Relaxed structures: RbTlZn2Sb2

In RbTlZn2Sb2, every Sb atom was replaced by P, As or Bi. Each began in the structure of RbTlZn2Sb2, and the atoms and the lattice relaxed within its symmetry.

RbTlZn2Sb2 (P-3m1), relaxed in PBEsol (VASP):
{"group": "P-3m1", "cell": {"a": 4.511, "c": 10.308}, "sites": [["Rb", "1a", 0, 0, 0], ["Sb", "2d", "1/3", "2/3", 0.7323], ["Tl", "1b", 0, 0, 0.5], ["Zn", "2d", "1/3", "2/3", 0.2813]]}

RbTlZn2Sb2 (P-3m1), relaxed in r2SCAN (GPAW):
{"group": "P-3m1", "cell": {"a": 4.512, "c": 10.671}, "sites": [["Rb", "1a", 0, 0, 0], ["Sb", "2d", "1/3", "2/3", 0.7367], ["Tl", "1b", 0, 0, 0.5], ["Zn", "2d", "1/3", "2/3", 0.2725]]}

RbTlZn2Bi2 (P-3m1), relaxed in r2SCAN (GPAW):
{"group": "P-3m1", "cell": {"a": 4.67, "c": 10.588}, "sites": [["Bi", "2d", "1/3", "2/3", 0.7341], ["Rb", "1a", 0, 0, 0], ["Tl", "1b", 0, 0, 0.5], ["Zn", "2d", "1/3", "2/3", 0.2827]]}

RbTlZn2As2 (P-3m1), held on the lattice of RbTlZn2Sb2, relaxed in PBEsol (VASP):
{"group": "P-3m1", "cell": {"a": 4.514, "c": 10.275}, "sites": [["As", "2d", "1/3", "2/3", 0.7275], ["Rb", "1a", 0, 0, 0], ["Tl", "1b", 0, 0, 0.5], ["Zn", "2d", "1/3", "2/3", 0.2816]]}
